Relaxed structures: Mg7In

One point defect at a time was put into Mg7In: In-on-Mg antisite (next to 12 Mg); Mg vacancy (next to 2 In and 10 Mg); In vacancy. The perfect cell has 32 atoms. Its lattice was held, and the atoms relaxed.

Mg7In (C2/m), relaxed in r2SCAN:
{"group": "C2/m", "cell": {"a": 6.323, "b": 6.323, "c": 9.529, "beta": 109.37}, "sites": [["In", "2b", 0, 0.5, 0], ["Mg", "2a", 0, 0, 0], ["Mg", "4i", 0.248, 0, 0.4964], ["Mg", "8j", 0.127, 0.2498, 0.7538]]}

Mg7In (C2/m), relaxed in PBEsol:
{"group": "C2/m", "cell": {"a": 6.313, "b": 6.313, "c": 9.514, "beta": 109.38}, "sites": [["In", "2b", 0, 0.5, 0], ["Mg", "2a", 0, 0, 0], ["Mg", "4i", 0.2486, 0, 0.4968], ["Mg", "8j", 0.1268, 0.2501, 0.7539]]}

A neutral In-on-Mg antisite (next to 12 Mg) in Mg7In (C2/m), 32-atom cell, relaxed in r2SCAN:
32
Lattice="-8.9416 0 0 0 8.9416 0 2.2354 2.2354 -8.9897" pbc="T T T"
In -0.002 4.475 -8.973
In -4.466 8.94 -8.973
In -0.004 8.937 -8.985
Mg 2.234 11.175 -8.987
Mg -4.464 2.238 -6.767
Mg -0.008 2.234 -6.77
Mg -6.703 4.478 -6.767
Mg -2.239 4.477 -6.773
Mg -4.464 6.702 -6.773
Mg -0.005 6.706 -6.777
Mg -6.708 8.933 -6.77
Mg -2.235 8.936 -6.777
Mg -6.709 2.233 -4.524
Mg -2.234 2.234 -4.524
Mg -4.464 4.477 -4.469
Mg -0.007 4.479 -4.46
Mg -6.707 6.708 -4.524
In -2.236 6.706 -4.534
Mg -4.462 8.934 -4.46
Mg -0.008 8.934 -4.459
Mg -4.463 2.232 -2.224
Mg -0.006 2.233 -2.218
Mg -6.71 4.479 -2.224
Mg -2.232 4.471 -2.218
Mg -4.471 6.71 -2.218
Mg -0.001 6.71 -2.213
Mg -6.709 8.935 -2.218
Mg -2.232 8.941 -2.213
In -6.703 2.239 -0.006
Mg -4.469 4.472 -0.023
Mg -0.001 4.472 -0.008
Mg -4.47 8.94 -0.008

A neutral In-on-Mg antisite (next to 12 Mg) in Mg7In (C2/m), 32-atom cell, relaxed in PBEsol:
32
Lattice="-8.9281 0 0 0 8.9281 0 2.232 2.232 -8.9747" pbc="T T T"
In -0.001 4.467 -8.958
In -4.461 8.927 -8.958
In -0.004 8.924 -8.97
Mg 2.23 11.158 -8.973
Mg -4.46 2.236 -6.758
Mg -0.007 2.232 -6.76
Mg -6.693 4.468 -6.758
Mg -2.235 4.468 -6.763
Mg -4.46 6.693 -6.763
Mg -0.004 6.696 -6.767
Mg -6.696 8.921 -6.76
Mg -2.232 8.925 -6.767
Mg -6.697 2.231 -4.511
Mg -2.231 2.23 -4.514
Mg -4.458 4.471 -4.465
Mg -0.008 4.472 -4.455
Mg -6.698 6.697 -4.514
In -2.231 6.697 -4.53
Mg -4.456 8.92 -4.455
Mg -0.007 8.921 -4.455
Mg -4.457 2.23 -2.216
Mg -0.006 2.23 -2.211
Mg -6.698 4.471 -2.216
Mg -2.23 4.466 -2.214
Mg -4.463 6.698 -2.214
Mg -0.003 6.7 -2.21
Mg -6.698 8.922 -2.211
Mg -2.228 8.925 -2.21
In -6.693 2.235 -0.004
Mg -4.462 4.466 -0.018
Mg -0.001 4.466 -0.008
Mg -4.462 8.927 -0.008

A neutral Mg vacancy (next to 2 In and 10 Mg) in Mg7In (C2/m), 32-atom cell, relaxed in r2SCAN:
31
Lattice="-8.9416 0 0 0 8.9416 0 2.2354 2.2354 -8.9897" pbc="T T T"
In -4.491 4.469 -8.982
In -4.472 8.944 -8.98
Mg -2.236 2.322 -8.943
Mg -2.234 6.618 -8.948
Mg -4.452 2.274 -6.779
Mg -0.016 2.275 -6.782
Mg -6.71 4.475 -6.767
Mg -4.453 6.666 -6.783
Mg -0.02 6.662 -6.781
Mg -6.709 8.938 -6.785
Mg -2.233 8.941 -6.803
Mg -6.71 2.232 -4.531
Mg -2.234 2.247 -4.545
Mg -4.476 4.478 -4.452
Mg 0.007 4.478 -4.461
Mg -6.697 6.708 -4.527
Mg -2.242 6.696 -4.539
Mg -4.466 8.933 -4.47
Mg -0.004 8.935 -4.477
Mg -4.475 2.232 -2.221
Mg 0.007 2.232 -2.22
Mg -6.703 4.475 -2.203
Mg -2.238 4.474 -2.223
Mg -4.478 6.71 -2.169
Mg 0.007 6.71 -2.214
Mg -6.704 8.939 -2.212
Mg -2.237 8.94 -2.22
In -2.219 2.238 -0.016
Mg -0.001 4.475 -0.008
In -2.234 6.709 -0.012
Mg -0.001 8.938 -0.004

A neutral Mg vacancy (next to 2 In and 10 Mg) in Mg7In (C2/m), 32-atom cell, relaxed in PBEsol:
31
Lattice="-8.9281 0 0 0 8.9281 0 2.232 2.232 -8.9747" pbc="T T T"
In -4.484 4.462 -8.966
In -4.466 8.931 -8.961
Mg -2.233 2.323 -8.925
Mg -2.231 6.603 -8.927
Mg -4.443 2.275 -6.765
Mg -0.019 2.276 -6.769
Mg -6.7 4.468 -6.754
Mg -0.023 6.648 -6.767
Mg -4.443 6.652 -6.767
Mg -6.699 8.924 -6.769
Mg -2.23 8.927 -6.79
Mg -6.699 2.23 -4.522
Mg -2.231 2.248 -4.538
Mg -4.462 4.472 -4.455
Mg 0.001 4.471 -4.463
Mg -6.689 6.698 -4.516
Mg -2.237 6.681 -4.532
Mg -4.459 8.918 -4.467
Mg -0.004 8.921 -4.476
Mg -4.467 2.229 -2.224
Mg 0.008 2.229 -2.219
Mg -6.693 4.469 -2.203
Mg -2.235 4.469 -2.218
Mg -4.471 6.7 -2.166
Mg 0.008 6.7 -2.212
Mg -6.694 8.924 -2.211
Mg -2.234 8.926 -2.218
In -2.217 2.234 -0.015
Mg 0 4.47 -0.004
In -2.229 6.699 -0.009
Mg 0.001 8.922 -0.001

A neutral In vacancy in Mg7In (C2/m), 32-atom cell, relaxed in r2SCAN:
{"group": "C2/m", "cell": {"a": 12.645, "b": 12.645, "c": 9.529, "beta": 109.37}, "sites": [["In", "2b", 0, 0.5, 0], ["In", "4e", 0.25, 0.25, 0], ["Mg", "4g", 0, 0.2531, 0], ["Mg", "4i", 0.1248, 0, 0.4999], ["Mg", "4i", 0.1259, 0.5, 0.5047], ["Mg", "4i", 0.2469, 0.5, 0.0002], ["Mg", "8j", 0.0628, 0.3753, 0.7528], ["Mg", "8j", 0.0635, 0.1242, 0.7545], ["Mg", "8j", 0.124, 0.2501, 0.4972], ["Mg", "8j", 0.1852, 0.1243, 0.2435], ["Mg", "8j", 0.1871, 0.3757, 0.2486]]}

A neutral In vacancy in Mg7In (C2/m), 32-atom cell, relaxed in PBEsol:
{"group": "C2/m", "cell": {"a": 12.626, "b": 12.626, "c": 9.514, "beta": 109.38}, "sites": [["In", "2b", 0, 0.5, 0], ["In", "4e", 0.25, 0.25, 0], ["Mg", "4g", 0, 0.2523, 0], ["Mg", "4i", 0.1249, 0, 0.5002], ["Mg", "4i", 0.1258, 0.5, 0.5042], ["Mg", "4i", 0.2478, 0.5, 0.0002], ["Mg", "8j", 0.0629, 0.3753, 0.753], ["Mg", "8j", 0.0631, 0.124, 0.7546], ["Mg", "8j", 0.1241, 0.2501, 0.4977], ["Mg", "8j", 0.185, 0.124, 0.2435], ["Mg", "8j", 0.187, 0.3756, 0.2483]]}
